BaScSe2F (P4/mmm)

BaScSe2F was derived from BaScS2F (P4/mmm) by replacing S by Se.

Method
r2SCAN: meta-GGA DFT (our DFT code), gave the structure
HSE06: hybrid DFT (VASP), at the r2SCAN geometry
PBEsol: plane-wave DFT (our DFT code), relaxed for itself

Computing times, on virtual CPUs of a shared AMD EPYC server
Method | k-points | One run
r2SCAN (our DFT code) | 5×5×6 | 22 s on 1 CPU
PBEsol (our DFT code) | 5×5×6 | 16 s on 1 CPU
LAK (VASP) | 5×5×6 | not given
mTASK (VASP) | 5×5×6 | not given
r2SCAN0+SOC (our DFT code) | 3×3×4 | 3.1 min on 2 CPUs
HSE06 (VASP) | 3×3×4 | not given
One run is the wall time to compute the 5-atom cell from scratch, at fixed geometry with those k-points, plus any analysis of its bands, orbitals and charges, which differs between methods.

For the thermal conductivity, force constants were fitted to randomly displaced supercells, with k-meshes of their own, for the phonons' Boltzmann equation with three-phonon, four-phonon and isotope scattering. The crystal is perfect, ordered and at its 0 K volume, and conduction and scattering by electrons are left out. With r2SCAN or PBEsol, half of about 90 measured crystals came within a fifth and nine in ten within a factor of 2, not counting the softest and most anharmonic, for which no value is given. Heat that tunnels between modes is added, by Wigner's formula. A learned potential lacks long-range dipole forces, and is typically 10 to 25% from DFT.

Structure
The crystal is tetragonal (P4/mmm). Its primitive cell in fractional coordinates:
a, b, c = 5.358, 5.358, 4.164 Å; α, β, γ = 90°, 90°, 90°
F 0.5 0.5 0
Se 0 0.5 0.5
Se 0.5 0 0.5
Sc 0.5 0.5 0.5
Ba 0 0 0

Properties
Band gap (eV): r2SCAN gives 1.30, HSE06 gives 1.81, PBEsol gives 0.87
Formation energy (eV/atom): r2SCAN gives −2.775, PBEsol gives −2.483
Volume per atom (Å³): r2SCAN gives 23.91, PBEsol gives 23.16
Mean lattice thermal conductivity at 300 K (W/(m K)): r2SCAN gives 5.18

In r2SCAN the gap is indirect; the valence edge is mainly Se p; the conduction edge is mainly Sc d. r2SCAN0 typically makes a semiconductor's gap 0.7 eV too wide. The hybrid r2SCAN0+SOC in our DFT code disagrees on the band gap, giving 2.68 eV.

Stability
At 0 K, r2SCAN finds no imaginary vibration at the zone centre.